Relaxed structures: Cu3Al4

Films of Cu3Al4 with (11-20) faces were cut to different thicknesses. Each has the bulk's composition, and bare surfaces. Indices refer to the conventional cell of the ordered crystal (R3m). On the cubic axes of the simpler crystal in which Al and Cu aren't told apart, (11-20) is of the type {110}. The in-plane lattice was held at the bulk's, and all atoms relaxed.

Cu3Al4 (R3m), relaxed in PBEsol:
{"group": "R3m", "cell": {"a": 2.741, "c": 44.556}, "sites": [["Al", "3a", 0, 0, 0.434], ["Al", "3a", 0, 0, 0.7138], ["Al", "3a", 0, 0, 0.8592], ["Al", "3a", 0, 0, 0.9937], ["Cu", "3a", 0, 0, 0.1466], ["Cu", "3a", 0, 0, 0.2819], ["Cu", "3a", 0, 0, 0.5709]]}

The (11-20) surface of Cu3Al4 (R3m), 4.1 Å film, relaxed in r2SCAN (doubtful: the cells may differ in a second way, such as a distortion that only some of them made, so their differences needn't come from the stated change):
21
Lattice="14.9684 -0.0047 0 -0.4994 4.7164 0 0 0 15.735" pbc="T T F"
Al 10.457 0.215 6.404
Al -0.106 2.989 6.423
Al 12.415 3.959 6.43
Al 6.107 2.488 6.456
Cu 8.302 1.366 6.647
Cu 2.05 1.866 6.688
Cu 3.92 3.611 6.692
Al 6.376 0.145 7.868
Al 0.119 0.613 7.868
Cu 4.18 1.276 7.868
Al 12.673 1.608 7.868
Al 10.241 2.57 7.868
Cu 8.072 3.722 7.868
Cu 1.773 4.199 7.868
Cu 2.05 1.866 9.047
Cu 3.92 3.611 9.043
Cu 8.302 1.366 9.088
Al 10.457 0.215 9.331
Al 6.107 2.488 9.279
Al -0.106 2.989 9.312
Al 12.415 3.959 9.305

The (11-20) surface of Cu3Al4 (R3m), 4.1 Å film, relaxed in PBEsol (doubtful: the cells may differ in a second way, such as a distortion that only some of them made, so their differences needn't come from the stated change):
21
Lattice="14.9374 -0.0097 0 -0.5 4.7215 0 0 0 15.735" pbc="T T F"
Al 10.41 0.195 6.391
Al 6.085 2.483 6.441
Al -0.079 3.013 6.414
Al 12.388 3.957 6.426
Cu 8.27 1.361 6.651
Cu 2.065 1.872 6.689
Cu 3.909 3.617 6.693
Al 6.354 0.137 7.868
Al 0.137 0.632 7.868
Cu 4.176 1.278 7.868
Al 12.647 1.603 7.868
Al 10.205 2.557 7.868
Cu 8.04 3.714 7.868
Cu 1.781 4.213 7.868
Cu 2.065 1.872 9.046
Cu 3.909 3.617 9.042
Cu 8.27 1.361 9.084
Al 10.41 0.195 9.344
Al 6.085 2.483 9.294
Al -0.079 3.013 9.321
Al 12.388 3.957 9.309

The (11-20) surface of Cu3Al4 (R3m), 5.5 Å film, relaxed in r2SCAN (doubtful: the cells may differ in a second way, such as a distortion that only some of them made, so their differences needn't come from the stated change):
28
Lattice="14.9684 -0.0047 0 -0.4994 4.7164 0 0 0 17.1025" pbc="T T F"
Al 10.474 0.278 6.436
Al -0.059 2.984 6.434
Al 12.437 3.974 6.451
Al 6.062 2.466 6.561
Cu 8.302 1.395 6.844
Cu 2.053 1.83 6.813
Cu 3.896 3.567 6.776
Al 6.338 0.117 7.685
Cu 8.063 3.757 7.661
Al 0.134 0.588 7.766
Al 12.673 1.613 7.769
Al 10.249 2.648 7.764
Cu 1.775 4.135 7.782
Cu 4.167 1.277 7.854
Cu 3.917 3.635 9.249
Al 10.499 0.29 9.338
Cu 2.025 1.777 9.32
Al -0.116 2.946 9.336
Al 12.424 3.971 9.333
Cu 8.313 1.398 9.441
Al 6.088 2.475 9.417
Cu 4.146 1.209 10.326
Cu 8.052 3.753 10.259
Cu 1.803 4.188 10.29
Al 6.311 0.107 10.541
Al 0.191 0.625 10.669
Al 12.687 1.616 10.651
Al 10.224 2.636 10.667

The (11-20) surface of Cu3Al4 (R3m), 5.5 Å film, relaxed in PBEsol (doubtful: the cells may differ in a second way, such as a distortion that only some of them made, so their differences needn't come from the stated change):
28
Lattice="14.9374 -0.0097 0 -0.5 4.7215 0 0 0 17.1025" pbc="T T F"
Al 10.428 0.264 6.425
Al -0.035 3.008 6.424
Al 12.409 3.979 6.443
Al 6.043 2.452 6.54
Cu 2.061 1.849 6.821
Cu 3.894 3.562 6.785
Cu 8.269 1.382 6.862
Al 6.319 0.101 7.695
Cu 8.032 3.744 7.659
Al 0.15 0.612 7.76
Cu 4.162 1.266 7.848
Al 12.646 1.615 7.767
Al 10.212 2.635 7.761
Cu 1.785 4.162 7.783
Al 10.462 0.275 9.341
Cu 2.035 1.801 9.32
Al -0.1 2.972 9.343
Cu 3.912 3.627 9.255
Al 12.396 3.975 9.336
Cu 8.282 1.384 9.444
Al 6.069 2.462 9.408
Cu 8.019 3.743 10.241
Cu 4.144 1.201 10.317
Cu 1.811 4.21 10.281
Al 6.293 0.092 10.563
Al 0.215 0.647 10.678
Al 12.659 1.618 10.659
Al 10.178 2.624 10.678

The (11-20) surface of Cu3Al4 (R3m), 6.8 Å film, relaxed in r2SCAN:
35
Lattice="14.9684 -0.0047 0 -0.4994 4.7164 0 0 0 18.47" pbc="T T F"
Al 10.446 0.375 6.42
Al -0.028 2.413 6.428
Al 6.049 2.948 6.443
Al 12.442 3.743 6.421
Cu 8.277 1.674 6.69
Cu 2.127 1.13 6.794
Cu 3.85 4.212 6.789
Al 0.166 0.043 7.804
Al 6.317 0.613 7.767
Al 12.679 1.378 7.805
Al 10.23 2.712 7.796
Cu 8.029 4.017 7.786
Cu 4.153 1.93 7.893
Cu 1.827 3.443 7.897
Al 10.432 0.363 9.235
Cu 2.175 1.071 9.235
Cu 8.258 1.683 9.235
Al -0.057 2.37 9.235
Al 6.077 2.984 9.235
Al 12.426 3.736 9.235
Cu 3.845 4.282 9.235
Cu 4.153 1.93 10.577
Cu 1.827 3.443 10.573
Al 0.166 0.043 10.666
Al 6.317 0.613 10.703
Al 12.679 1.378 10.665
Al 10.23 2.712 10.674
Cu 8.029 4.017 10.684
Cu 2.127 1.13 11.676
Cu 3.85 4.212 11.681
Cu 8.277 1.674 11.78
Al 10.446 0.375 12.05
Al -0.028 2.413 12.042
Al 6.049 2.948 12.027
Al 12.442 3.743 12.049

The (11-20) surface of Cu3Al4 (R3m), 6.8 Å film, relaxed in PBEsol:
35
Lattice="14.9374 -0.0097 0 -0.5 4.7215 0 0 0 18.47" pbc="T T F"
Al 10.388 0.395 6.394
Al 0.02 2.37 6.403
Al 6.014 2.974 6.425
Al 12.42 3.734 6.367
Cu 8.237 1.709 6.704
Cu 2.16 1.068 6.802
Cu 3.83 4.243 6.794
Al 6.289 0.636 7.763
Al 12.656 1.365 7.794
Al 10.192 2.739 7.792
Cu 7.993 4.047 7.788
Al -0.307 4.719 7.795
Cu 4.138 1.959 7.911
Cu 1.846 3.395 7.912
Al 10.391 0.378 9.235
Cu 2.172 1.031 9.235
Cu 8.232 1.705 9.235
Al -0.042 2.332 9.235
Al 6.062 3.014 9.235
Al 12.402 3.727 9.235
Cu 3.841 4.31 9.235
Cu 4.138 1.959 10.559
Cu 1.846 3.395 10.558
Al 6.289 0.636 10.707
Al 12.656 1.365 10.676
Al 10.192 2.739 10.678
Cu 7.993 4.047 10.682
Al -0.307 4.719 10.675
Cu 2.16 1.068 11.668
Cu 3.83 4.243 11.676
Cu 8.237 1.709 11.766
Al 6.014 2.974 12.045
Al 10.388 0.395 12.076
Al 0.02 2.37 12.067
Al 12.42 3.734 12.103
